Relaxed structures: CdMgSTe

Films of CdMgSTe with (11-20) faces were cut to different thicknesses. Each has the bulk's composition, and bare surfaces. Indices refer to the conventional cell of the ordered crystal (P3m1). The in-plane lattice was held at the bulk's, and all atoms relaxed.

The (11-20) surface of CdMgSTe (P3m1), 4.3 Å film, relaxed in PBEsol (VASP):
8
Lattice="7.0492 0 0 0 7.4899 0 0 0 15.1571" pbc="T T F"
Te 0.984 6.21 6.06
S 4.592 1.269 6.553
Cd 3.457 6.644 7.152
Mg 6.827 0.856 7.252
Mg 6.827 4.601 7.905
Cd 3.457 2.899 8.005
S 4.592 5.014 8.605
Te 0.984 2.466 9.097

The (11-20) surface of CdMgSTe (P3m1), 6.5 Å film, relaxed in PBEsol (VASP):
12
Lattice="7.0492 0 0 0 7.4899 0 0 0 17.3142" pbc="T T F"
Te 0.888 5.999 6.172
S 4.49 1.331 6.517
Mg 6.798 0.887 6.806
Cd 3.403 6.662 6.987
Te 1.004 2.486 8.657
Cd 3.882 2.543 8.657
S 4.526 5.068 8.657
Mg 7.011 5.085 8.657
Cd 3.403 6.662 10.328
Mg 6.798 0.887 10.509
S 4.49 1.331 10.797
Te 0.888 5.999 11.142

The (11-20) surface of CdMgSTe (P3m1), 8.6 Å film, relaxed in PBEsol (VASP):
16
Lattice="7.0492 0 0 0 7.4899 0 0 0 19.4713" pbc="T T F"
Te 0.889 6.075 6.023
S 4.475 1.269 6.607
Mg 6.774 0.839 6.982
Cd 3.322 6.635 7.118
Mg 6.964 5.041 8.394
Cd 3.81 2.555 8.636
S 4.52 5.037 8.674
Te 0.967 2.508 8.769
Te 0.967 6.253 10.703
S 4.52 1.292 10.797
Cd 3.81 6.3 10.836
Mg 6.964 1.296 11.077
Cd 3.322 2.89 12.353
Mg 6.774 4.584 12.49
S 4.475 5.014 12.864
Te 0.889 2.33 13.449
